Relaxed structures from a DFT study of Ta on Nb's site in LiNbO3 (R3c)

They can include metastable forms and reference structures, such as a clean host or a free molecule. Learned potentials proposed many of the starting structures, and made any amorphous part.

A periodic cell (Li38Nb37O114Ta), relaxed in r2SCAN:
190
Lattice="7.7065 10.3818 4.6279 12.8441 -1.4831 -4.6279 -5.1376 11.8649 -4.6279" pbc="T T T"
O 8.376 8.96 -7.657
O 6.143 10.511 -7.658
O 8.6 11.669 -7.659
Li 5.14 8.898 -6.933
Li 10.276 8.903 -6.932
Li 7.71 13.348 -6.926
Ta 7.706 10.382 -6.266
Nb 10.276 5.931 -6.235
Nb 2.567 10.381 -6.235
Nb 10.275 14.833 -6.235
O 12.16 3.025 -5.363
O 9.28 4.567 -5.363
O 6.813 5.754 -5.361
O 11.952 5.754 -5.36
O 4.456 7.474 -5.367
O 9.588 7.467 -5.358
O 1.574 9.018 -5.361
O 6.713 9.038 -5.363
O 11.849 9.02 -5.365
O -0.893 10.203 -5.36
O 4.241 10.21 -5.357
O 9.366 10.194 -5.364
O 1.884 11.925 -5.364
O 7.04 11.913 -5.365
O 12.161 11.923 -5.364
O 4.143 13.469 -5.363
O 9.287 13.467 -5.361
O 6.813 14.65 -5.365
O 11.953 14.653 -5.361
O 9.591 16.373 -5.362
O 11.849 17.916 -5.362
Li 10.275 2.967 -4.621
Li 2.572 7.416 -4.62
Li 7.702 7.426 -4.629
Li 12.843 7.418 -4.62
Li 0.002 11.865 -4.62
Li 5.149 11.868 -4.633
Li 10.269 11.857 -4.639
Li 7.705 16.311 -4.62
Li 12.844 16.314 -4.62
Nb 10.275 0.003 -3.923
Nb 12.847 4.449 -3.924
Nb 7.706 4.451 -3.923
Nb -0.003 8.896 -3.923
Nb 5.149 8.902 -3.929
Nb 10.267 8.907 -3.928
Nb -2.566 13.347 -3.924
Nb 2.57 13.346 -3.923
Nb 7.703 13.336 -3.928
Nb 12.842 13.347 -3.922
Nb 10.273 17.8 -3.923
Nb 15.411 17.795 -3.923
O 3.466 8.715 -3.05
O 8.385 14.884 -3.05
O 8.6 -0.18 -3.048
O 5.822 1.541 -3.046
O 10.959 1.541 -3.049
O 3.561 3.085 -3.046
O 8.7 3.087 -3.049
O 13.838 3.085 -3.046
O 6.029 4.268 -3.047
O 11.169 4.269 -3.049
O 3.254 5.988 -3.048
O 8.391 5.99 -3.047
O 13.528 5.99 -3.048
O 0.993 7.535 -3.048
O 6.133 7.534 -3.049
O 11.268 7.543 -3.05
O -1.679 8.719 -3.046
O 8.597 8.721 -3.042
O 13.736 8.719 -3.048
O 0.683 10.438 -3.048
O 5.824 10.438 -3.04
O 10.959 10.441 -3.048
O 16.098 10.439 -3.045
O -1.576 11.984 -3.049
O 3.562 11.984 -3.047
O 8.696 11.983 -3.04
O 13.837 11.984 -3.047
O 0.892 13.166 -3.049
O 6.027 13.165 -3.049
O 11.167 13.168 -3.046
O 16.304 13.167 -3.046
O -1.886 14.886 -3.048
O 3.253 14.889 -3.046
O 13.527 14.888 -3.049
O 0.993 16.433 -3.046
O 6.128 16.433 -3.048
O 11.267 16.436 -3.048
O 16.404 16.435 -3.048
O 3.46 17.618 -3.046
O 8.597 17.616 -3.049
O 13.735 17.616 -3.05
O 10.961 19.339 -3.046
Li 7.707 1.484 -2.306
Li 0.001 5.933 -2.306
Li 5.139 5.933 -2.306
Li 10.278 5.936 -2.309
Li 15.412 5.932 -2.306
Li 2.572 10.378 -2.309
Li 7.708 10.381 -2.303
Li 12.844 10.381 -2.306
Li 0.001 14.829 -2.306
Li 5.138 14.829 -2.306
Li 10.271 14.831 -2.308
Li 15.412 14.83 -2.306
Li 7.707 19.279 -2.306
Nb -0.002 2.966 -1.609
Nb 5.137 2.966 -1.608
Nb 10.274 2.969 -1.61
Nb 2.572 7.418 -1.612
Nb 7.705 7.415 -1.608
Nb 12.839 7.417 -1.611
Nb 17.981 7.413 -1.609
Nb 0.003 11.864 -1.609
Nb 5.137 11.865 -1.608
Nb 10.275 11.864 -1.609
Nb 15.412 11.864 -1.608
Nb 2.568 16.313 -1.608
Nb 7.706 16.309 -1.612
Nb 12.842 16.312 -1.609
Nb 5.138 20.764 -1.609
O 1.885 0.059 -0.733
O 4.141 1.604 -0.73
O 1.672 2.786 -0.726
O 6.813 2.789 -0.732
O 4.454 4.507 -0.734
O 9.59 4.51 -0.734
O 1.576 6.054 -0.735
O 6.712 6.051 -0.733
O 11.848 6.052 -0.733
O 4.247 7.237 -0.731
O 9.382 7.237 -0.732
O 14.517 7.238 -0.733
O 1.886 8.958 -0.734
O 7.023 8.957 -0.732
O 12.16 8.958 -0.733
O 17.302 8.955 -0.728
O 4.143 10.502 -0.732
O 9.281 10.501 -0.732
O 14.42 10.501 -0.733
O 19.556 10.5 -0.732
O 1.679 11.687 -0.731
O 6.813 11.687 -0.729
O 11.953 11.687 -0.732
O 17.089 11.684 -0.728
O 4.453 13.407 -0.734
O 9.593 13.406 -0.734
O 14.729 13.406 -0.735
O 6.711 14.949 -0.733
O 11.849 14.949 -0.733
O 1.576 14.95 -0.733
O 4.245 16.137 -0.731
O 9.382 16.135 -0.731
O 1.887 17.857 -0.73
O 7.024 17.853 -0.735
O 4.143 19.405 -0.727
O 1.676 20.586 -0.73
Li 2.569 4.451 0.008
Li 7.706 4.45 0.01
Li 5.138 8.899 0.009
Li 10.275 8.899 0.009
Li 15.413 8.898 0.008
Li 2.57 13.349 0.01
Li 7.708 13.348 0.009
Li 12.845 13.347 0.009
Li 5.14 17.798 0.008
Nb 5.138 5.932 0.706
Nb 10.274 5.933 0.706
Nb 2.57 10.382 0.706
Nb 7.706 10.382 0.706
Nb 12.843 10.382 0.705
Nb 5.137 14.83 0.705
Nb 10.275 14.829 0.706
O 3.461 5.752 1.58
O 5.823 7.473 1.582
O 10.959 7.474 1.583
O 3.563 9.018 1.583
O 8.699 9.019 1.583
O 13.836 9.019 1.58
O 6.03 10.2 1.583
O 11.166 10.202 1.582
O 8.39 11.922 1.583
O 6.13 13.467 1.582
O 8.597 14.649 1.582
O 5.822 16.371 1.58
Li 7.707 7.416 2.324
Li 5.139 11.863 2.324
Li 10.275 11.864 2.324
Li 7.706 10.384 4.612

A periodic cell (Li38Nb37O114Ta, charge +2), relaxed in r2SCAN:
190
Lattice="7.7065 10.3818 4.6279 12.8441 -1.4831 -4.6279 -5.1376 11.8649 -4.6279" pbc="T T T"
O 8.299 8.982 -7.661
O 6.093 10.514 -7.715
O 8.89 11.583 -7.296
Li 5.022 8.813 -6.955
Li 10.237 8.96 -7.045
Li 7.721 13.418 -6.826
Nb 10.292 5.99 -6.258
Ta 7.398 10.36 -6.344
Nb 2.572 10.37 -6.225
Nb 10.285 14.846 -6.233
O 9.352 10.827 -6.08
O 12.164 3.03 -5.353
O 9.284 4.621 -5.358
O 6.821 5.762 -5.351
O 9.584 7.593 -5.397
O 11.766 9.069 -5.354
O -0.879 10.194 -5.361
O 4.265 10.183 -5.368
O 1.913 11.922 -5.351
O 6.946 11.9 -5.353
O 12.175 11.935 -5.371
O 4.143 13.469 -5.353
O 9.599 16.386 -5.356
O 11.93 5.787 -5.331
O 4.453 7.464 -5.345
O 1.583 9.013 -5.344
O 6.734 8.981 -5.303
O 9.26 13.528 -5.342
O 6.807 14.643 -5.348
O 11.96 14.657 -5.347
O 11.854 17.91 -5.345
Li 10.289 3.026 -4.635
Li 2.565 7.393 -4.611
Li 7.71 7.425 -4.6
Li 12.894 7.414 -4.625
Li 0.078 11.802 -4.631
Li 5.102 11.869 -4.579
Li 10.294 11.963 -4.649
Li 7.709 16.294 -4.595
Li 12.848 16.316 -4.612
Nb -2.297 13.378 -4.073
Nb 10.192 0.114 -4.005
Nb 12.847 4.449 -3.904
Nb 7.762 4.469 -3.949
Nb 10.349 8.752 -3.855
Nb 0.017 8.891 -3.914
Nb 5.114 8.89 -3.886
Nb 2.584 13.35 -3.906
Nb 7.682 13.332 -3.909
Nb 12.842 13.369 -3.926
Nb 10.277 17.765 -3.899
Nb 15.383 17.791 -3.919
O 5.831 1.551 -3.079
O 8.707 3.089 -3.053
O 6.041 4.302 -3.057
O 8.607 8.736 -3.085
O 10.904 10.426 -3.139
O -1.478 11.957 -3.127
O 8.693 11.957 -3.08
O 11.168 13.163 -3.06
O 8.598 -0.174 -3.044
O 10.981 1.534 -3.037
O 3.564 3.07 -3.034
O 13.846 3.084 -3.035
O 11.168 4.26 -3.036
O 3.249 5.978 -3.037
O 8.408 5.996 -3.041
O 13.533 5.982 -3.018
O 11.262 7.435 -2.977
O 0.984 7.518 -3.032
O 6.131 7.537 -3.026
O -1.683 8.739 -3.049
O 3.442 8.713 -3.029
O 13.708 8.693 -3.049
O 0.705 10.418 -3.024
O 5.802 10.428 -3.02
O 16.087 10.435 -3.044
O 3.563 11.988 -3.027
O 13.834 11.978 -3.044
O 0.91 13.176 -3.032
O 6.015 13.166 -3.023
O 16.303 13.176 -3.042
O -1.834 14.892 -3.042
O 3.262 14.893 -3.035
O 8.366 14.867 -3.028
O 13.536 14.883 -3.032
O 1.004 16.439 -3.041
O 6.125 16.43 -3.024
O 11.267 16.411 -3.025
O 16.4 16.457 -3.032
O 3.468 17.623 -3.03
O 8.601 17.605 -3.03
O 13.709 17.608 -3.042
O 10.939 19.334 -3.04
Li 7.705 1.474 -2.29
Li 0 5.917 -2.296
Li 15.429 5.92 -2.302
Li 5.133 5.973 -2.303
Li 2.574 10.379 -2.284
Li 7.702 10.37 -2.314
Li 12.811 10.364 -2.33
Li 0.041 14.847 -2.272
Li 5.138 14.828 -2.286
Li 10.26 14.81 -2.296
Li 15.425 14.845 -2.315
Li 7.707 19.274 -2.294
Li 10.268 5.873 -2.226
Nb 5.229 3.062 -1.69
Nb -0.008 2.961 -1.592
Nb 10.271 2.964 -1.593
Nb 2.566 7.404 -1.596
Nb 7.712 7.421 -1.599
Nb 12.899 7.391 -1.552
Nb 17.961 7.411 -1.604
Nb 10.261 11.844 -1.631
Nb -0.001 11.875 -1.612
Nb 5.138 11.865 -1.582
Nb 15.356 11.868 -1.641
Nb 2.581 16.318 -1.598
Nb 7.701 16.304 -1.591
Nb 12.844 16.3 -1.584
Nb 5.144 20.761 -1.589
O 4.237 1.584 -0.772
O 11.948 11.646 -0.774
O 17.097 11.718 -0.75
O 1.895 0.066 -0.686
O 6.832 2.797 -0.735
O 4.459 4.494 -0.73
O 9.6 4.508 -0.72
O 1.559 6.05 -0.719
O 11.877 6.043 -0.692
O 6.724 6.057 -0.728
O 4.244 7.224 -0.73
O 9.388 7.232 -0.723
O 14.559 7.245 -0.702
O 1.889 8.947 -0.72
O 12.167 8.94 -0.73
O 7.031 8.958 -0.729
O 17.294 8.964 -0.738
O 4.133 10.504 -0.714
O 9.283 10.49 -0.735
O 14.435 10.496 -0.728
O 19.577 10.484 -0.708
O 1.657 11.671 -0.718
O 6.817 11.687 -0.719
O 4.457 13.407 -0.706
O 9.597 13.379 -0.738
O 14.737 13.41 -0.733
O 6.711 14.949 -0.702
O 11.858 14.931 -0.718
O 1.581 14.956 -0.725
O 4.25 16.141 -0.713
O 9.381 16.114 -0.721
O 7.027 17.848 -0.717
O 1.883 17.853 -0.723
O 4.144 19.417 -0.707
O 1.667 20.563 -0.748
O 1.646 2.746 -0.624
Li 2.557 4.472 0.028
Li 7.721 4.462 0.036
Li 5.136 8.897 0.007
Li 10.278 8.894 0.023
Li 15.423 8.888 0.035
Li 2.571 13.346 -0.007
Li 7.711 13.34 0.018
Li 12.84 13.318 -0.036
Li 5.138 17.807 0.004
Nb 5.149 5.935 0.716
Nb 10.284 5.934 0.729
Nb 2.561 10.373 0.717
Nb 7.706 10.378 0.714
Nb 12.843 10.375 0.709
Nb 5.139 14.839 0.725
Nb 10.277 14.819 0.711
O 3.464 5.753 1.581
O 5.819 7.476 1.581
O 10.959 7.476 1.6
O 3.552 9.01 1.59
O 8.705 9.027 1.601
O 13.838 9.024 1.595
O 6.03 10.198 1.582
O 11.172 10.205 1.591
O 8.389 11.921 1.599
O 6.129 13.476 1.614
O 8.612 14.627 1.61
O 5.809 16.393 1.614
Li 10.27 11.849 2.225
Li 7.701 7.423 2.325
Li 5.13 11.853 2.274
Li 7.694 10.313 4.479

A periodic cell (Li38Nb37O114Ta, charge +4), relaxed in r2SCAN:
190
Lattice="7.7065 10.3818 4.6279 12.8441 -1.4831 -4.6279 -5.1376 11.8649 -4.6279" pbc="T T T"
O 8.369 9.057 -7.706
O 6.254 10.573 -7.662
Li 5.078 8.903 -6.958
Li 10.247 8.902 -6.91
Li 7.618 13.533 -6.85
Nb 10.279 5.956 -6.242
Ta 7.612 10.214 -6.183
Nb 2.576 10.329 -6.214
Nb 10.269 14.812 -6.231
O 7.095 11.888 -5.451
O 12.136 3.035 -5.395
O 9.289 4.556 -5.358
O 6.819 5.746 -5.371
O 11.944 5.763 -5.369
O 9.564 7.46 -5.357
O 11.839 9.008 -5.358
O -0.873 10.199 -5.356
O 4.28 10.166 -5.383
O 9.353 10.192 -5.425
O 1.936 11.913 -5.368
O 12.177 11.909 -5.358
O 9.262 13.441 -5.396
O 6.801 14.645 -5.371
O 11.955 14.615 -5.387
O 4.437 7.445 -5.332
O 6.703 8.917 -5.3
O 1.582 8.995 -5.333
O 4.144 13.47 -5.339
O 9.611 16.353 -5.34
O 11.861 17.923 -5.34
O 12.337 0.183 -5.09
Li 10.259 11.834 -4.681
Li 10.298 2.949 -4.613
Li 2.537 7.392 -4.608
Li 12.821 7.426 -4.596
Li 0.175 11.745 -4.641
Li 5.161 11.854 -4.646
Li 7.693 16.29 -4.622
Li 12.818 16.278 -4.627
Li 7.703 7.368 -4.53
O 13.399 0.707 -4.227
Nb -2.214 13.256 -4.158
Nb 7.795 4.45 -3.968
Nb 10.236 0.028 -3.879
Nb 12.813 4.465 -3.908
Nb -0.01 8.88 -3.914
Nb 5.085 8.877 -3.873
Nb 10.257 8.902 -3.926
Nb 2.571 13.329 -3.903
Nb 7.708 13.307 -3.941
Nb 12.839 13.331 -3.907
Nb 10.256 17.784 -3.914
Nb 15.418 17.787 -3.933
O 5.818 1.565 -3.074
O 6.021 4.305 -3.08
O 5.808 10.421 -3.054
O 10.948 10.446 -3.065
O 16.058 10.443 -3.063
O 0.869 13.147 -3.065
O 6.022 13.121 -3.089
O 16.301 13.166 -3.055
O -1.992 14.796 -3.069
O 8.363 14.86 -3.052
O 13.514 14.896 -3.057
O 10.958 19.357 -3.068
O 8.629 -0.165 -3.006
O 10.951 1.571 -3.05
O 3.491 3.074 -2.966
O 8.678 3.07 -3.035
O 13.825 3.134 -3.023
O 11.138 4.278 -3.048
O 3.252 5.986 -3.045
O 8.383 5.981 -3.041
O 13.507 6.002 -3.045
O 0.996 7.534 -3.033
O 6.114 7.529 -3.016
O 11.252 7.557 -3.037
O -1.696 8.706 -3.044
O 3.421 8.721 -3.014
O 8.584 8.712 -3.039
O 13.727 8.722 -3.033
O 0.673 10.428 -3.048
O -1.607 11.931 -3.021
O 3.54 11.963 -3.032
O 8.697 11.974 -3.038
O 13.842 11.992 -3.005
O 11.164 13.175 -3.043
O 3.243 14.885 -3.035
O 0.981 16.424 -3.036
O 6.123 16.431 -3.033
O 11.274 16.439 -3.033
O 16.397 16.442 -3.045
O 3.453 17.628 -3.036
O 8.597 17.608 -3.03
O 13.748 17.653 -3.016
Li 5.136 14.793 -2.406
Li 10.244 14.82 -2.373
Li 7.693 1.455 -2.269
Li 15.395 5.919 -2.303
Li 5.146 5.992 -2.314
Li 10.275 5.952 -2.287
Li -0.008 6.051 -2.285
Li 2.552 10.382 -2.296
Li 7.692 10.38 -2.312
Li 12.834 10.374 -2.316
Li -0.032 14.796 -2.282
Li 15.383 14.821 -2.312
Li 7.709 19.264 -2.306
Nb 5.267 3.101 -1.727
Nb 2.482 16.313 -1.654
Nb 10.252 2.976 -1.587
Nb 2.54 7.403 -1.589
Nb 7.709 7.42 -1.588
Nb 12.838 7.409 -1.595
Nb 17.987 7.381 -1.614
Nb 0.014 11.841 -1.585
Nb 5.12 11.846 -1.612
Nb 10.294 11.845 -1.619
Nb 15.445 11.839 -1.608
Nb 7.706 16.293 -1.604
Nb 12.876 16.354 -1.634
Nb 5.174 20.742 -1.632
O 4.297 1.545 -0.755
O 17.189 11.636 -0.764
O 6.81 11.664 -0.754
O 4.45 13.405 -0.757
O 1.695 20.533 -0.758
O 1.907 0.088 -0.712
O 6.828 2.798 -0.738
O 4.432 4.464 -0.714
O 9.579 4.518 -0.712
O 1.552 6.042 -0.728
O 6.7 6.037 -0.736
O 11.839 6.057 -0.718
O 4.234 7.217 -0.72
O 9.378 7.241 -0.718
O 14.521 7.22 -0.729
O 1.872 8.942 -0.706
O 7.022 8.951 -0.7
O 12.179 8.965 -0.72
O 17.461 9.005 -0.72
O 4.146 10.491 -0.715
O 9.294 10.513 -0.709
O 14.479 10.495 -0.699
O 1.685 11.668 -0.728
O 11.97 11.668 -0.741
O 9.62 13.395 -0.721
O 14.775 13.389 -0.737
O 1.589 14.944 -0.72
O 6.714 14.928 -0.719
O 11.898 14.923 -0.708
O 9.386 16.107 -0.732
O 4.234 16.172 -0.75
O 7.029 17.843 -0.723
O 1.894 17.852 -0.695
O 4.156 19.437 -0.702
O 1.493 2.794 -0.554
Li 7.746 13.29 -0.29
Li 12.931 13.278 -0.103
Li 2.62 22.05 -0.093
Li 7.721 4.461 0.011
Li 5.13 8.902 -0.007
Li 10.286 8.902 -0.014
Li 15.437 8.854 0.004
Li 2.561 13.308 0.006
Li 5.148 17.844 -0.022
Li 2.548 4.517 0.107
Nb 10.428 14.838 0.616
Nb 5.021 14.955 0.577
Nb 5.123 5.945 0.685
Nb 10.269 5.92 0.718
Nb 2.546 10.352 0.711
Nb 7.694 10.382 0.699
Nb 12.87 10.365 0.706
O 3.461 5.714 1.575
O 5.816 7.467 1.583
O 10.952 7.481 1.604
O 3.565 9.025 1.618
O 13.861 9.022 1.603
O 8.708 9.062 1.612
O 6.037 10.218 1.598
O 11.191 10.199 1.592
O 8.358 11.972 1.572
O 6.009 13.407 1.565
O 8.604 14.732 1.577
O 5.816 16.348 1.581
Li 10.236 11.807 2.007
Li 4.989 11.775 2.191
Li 7.716 7.436 2.306
Nb 7.546 13.591 2.618

A periodic cell (Li38Nb37O114Ta, charge -1, atomic moments summing to 0.9 μB), relaxed in r2SCAN:
190
Lattice="7.7065 10.3818 4.6279 12.8441 -1.4831 -4.6279 -5.1376 11.8649 -4.6279" pbc="T T T"
O 8.374 8.954 -7.662
O 6.14 10.505 -7.665
O 8.599 11.665 -7.663
Li 5.157 8.884 -6.944
Li 10.277 8.883 -6.938
Li 7.715 13.334 -6.941
Ta 7.719 10.374 -6.283
Nb 10.281 14.826 -6.25
Nb 10.281 5.926 -6.248
Nb 2.571 10.376 -6.25
O 12.161 3.021 -5.371
O 9.283 4.561 -5.369
O 6.816 5.75 -5.368
O 11.955 5.749 -5.363
O 4.458 7.468 -5.371
O 9.593 7.464 -5.369
O 1.581 9.011 -5.37
O 6.712 9.038 -5.373
O 11.853 9.011 -5.368
O -0.887 10.199 -5.365
O 4.242 10.21 -5.359
O 9.37 10.191 -5.366
O 1.885 11.918 -5.368
O 7.043 11.909 -5.372
O 12.162 11.915 -5.37
O 4.148 13.465 -5.371
O 9.292 13.465 -5.364
O 6.816 14.647 -5.367
O 11.958 14.647 -5.368
O 9.594 16.368 -5.371
O 11.856 17.91 -5.37
Li 10.279 2.965 -4.626
Li 2.576 7.412 -4.625
Li 7.705 7.424 -4.639
Li 12.847 7.412 -4.623
Li 0.005 11.858 -4.624
Li 5.163 11.862 -4.648
Li 10.275 11.854 -4.637
Li 7.71 16.304 -4.624
Li 12.844 16.307 -4.626
Nb 10.278 -0.002 -3.935
Nb 7.712 4.446 -3.935
Nb 12.853 4.445 -3.935
Nb 0.005 8.89 -3.938
Nb 5.156 8.896 -3.947
Nb 10.274 8.899 -3.938
Nb -2.554 13.337 -3.942
Nb 2.574 13.34 -3.937
Nb 7.712 13.323 -3.949
Nb 12.848 13.343 -3.935
Nb 10.28 17.793 -3.936
Nb 15.413 17.778 -3.943
O 8.599 -0.181 -3.057
O 5.827 1.535 -3.052
O 10.963 1.536 -3.054
O 8.7 3.08 -3.055
O 13.839 3.077 -3.053
O 6.031 4.267 -3.053
O 11.17 4.265 -3.056
O 3.261 5.983 -3.055
O 8.397 5.983 -3.051
O 13.534 5.984 -3.052
O 0.996 7.526 -3.054
O 6.136 7.529 -3.059
O 11.269 7.532 -3.054
O -1.676 8.71 -3.055
O 3.47 8.712 -3.061
O 13.738 8.715 -3.053
O 0.689 10.431 -3.055
O 10.967 10.433 -3.053
O 16.104 10.434 -3.052
O -1.576 11.972 -3.051
O 13.838 11.978 -3.053
O 0.894 13.162 -3.057
O 6.033 13.159 -3.059
O 11.17 13.163 -3.055
O 16.304 13.165 -3.054
O -1.88 14.879 -3.056
O 8.385 14.876 -3.06
O 13.533 14.882 -3.057
O 0.993 16.428 -3.051
O 6.126 16.426 -3.051
O 11.268 16.425 -3.056
O 16.406 16.427 -3.051
O 3.459 17.616 -3.052
O 8.601 17.613 -3.055
O 13.734 17.617 -3.053
O 10.967 19.334 -3.054
O 3.563 3.078 -3.05
O 8.6 8.715 -3.05
O 5.827 10.428 -3.043
O 3.56 11.979 -3.049
O 8.702 11.974 -3.047
O 3.256 14.883 -3.049
Li 7.71 1.479 -2.31
Li 0.007 5.926 -2.312
Li 5.143 5.929 -2.312
Li 10.281 5.929 -2.312
Li 15.416 5.928 -2.309
Li 2.576 10.371 -2.314
Li 7.71 10.374 -2.313
Li 12.848 10.376 -2.31
Li 0.004 14.823 -2.311
Li 5.143 14.817 -2.313
Li 10.273 14.823 -2.317
Li 15.415 14.823 -2.309
Li 7.71 19.271 -2.311
Nb 0.004 2.964 -1.621
Nb 5.141 2.963 -1.621
Nb 10.279 2.967 -1.621
Nb 2.575 7.414 -1.623
Nb 7.713 7.411 -1.619
Nb 12.844 7.412 -1.621
Nb 17.985 7.41 -1.62
Nb 0.004 11.857 -1.622
Nb 5.146 11.862 -1.624
Nb 10.28 11.86 -1.618
Nb 15.416 11.861 -1.619
Nb 2.576 16.305 -1.623
Nb 7.712 16.301 -1.626
Nb 12.848 16.307 -1.627
Nb 5.144 20.76 -1.623
O 1.884 0.051 -0.74
O 4.148 1.597 -0.735
O 1.675 2.781 -0.73
O 6.818 2.785 -0.738
O 4.455 4.501 -0.741
O 9.591 4.504 -0.738
O 1.581 6.048 -0.74
O 6.717 6.046 -0.74
O 11.853 6.047 -0.738
O 4.252 7.234 -0.738
O 9.388 7.233 -0.737
O 14.523 7.234 -0.737
O 7.024 8.948 -0.739
O 1.888 8.951 -0.741
O 12.16 8.952 -0.739
O 17.301 8.951 -0.737
O 4.146 10.5 -0.739
O 9.287 10.494 -0.736
O 14.422 10.496 -0.74
O 19.561 10.494 -0.738
O 1.679 11.682 -0.736
O 6.817 11.684 -0.734
O 11.957 11.682 -0.735
O 17.095 11.683 -0.736
O 4.456 13.401 -0.74
O 9.593 13.399 -0.742
O 14.729 13.4 -0.74
O 1.58 14.945 -0.742
O 6.715 14.942 -0.739
O 11.854 14.943 -0.74
O 4.248 16.134 -0.737
O 9.387 16.131 -0.738
O 1.888 17.847 -0.734
O 7.027 17.847 -0.744
O 4.148 19.4 -0.73
O 1.681 20.582 -0.737
Li 2.571 4.444 0.002
Li 7.708 4.444 0.003
Li 5.14 8.898 0.002
Li 10.278 8.894 0.005
Li 15.415 8.895 0.003
Li 2.573 13.343 0.002
Li 7.711 13.343 0.004
Li 12.847 13.344 0.004
Li 5.146 17.791 0.003
Nb 5.142 5.927 0.694
Nb 10.281 5.925 0.695
Nb 2.574 10.377 0.694
Nb 7.714 10.376 0.693
Nb 12.848 10.377 0.695
Nb 5.143 14.823 0.695
Nb 10.282 14.825 0.692
O 3.463 5.75 1.572
O 5.828 7.467 1.575
O 10.96 7.467 1.578
O 3.563 9.011 1.578
O 8.7 9.01 1.579
O 13.837 9.011 1.574
O 6.031 10.198 1.575
O 11.167 10.2 1.577
O 8.397 11.915 1.577
O 6.13 13.458 1.578
O 8.601 14.643 1.575
O 5.827 16.364 1.574
Li 7.71 7.411 2.317
Li 5.142 11.857 2.319
Li 10.279 11.86 2.318
Li 7.713 10.376 4.605
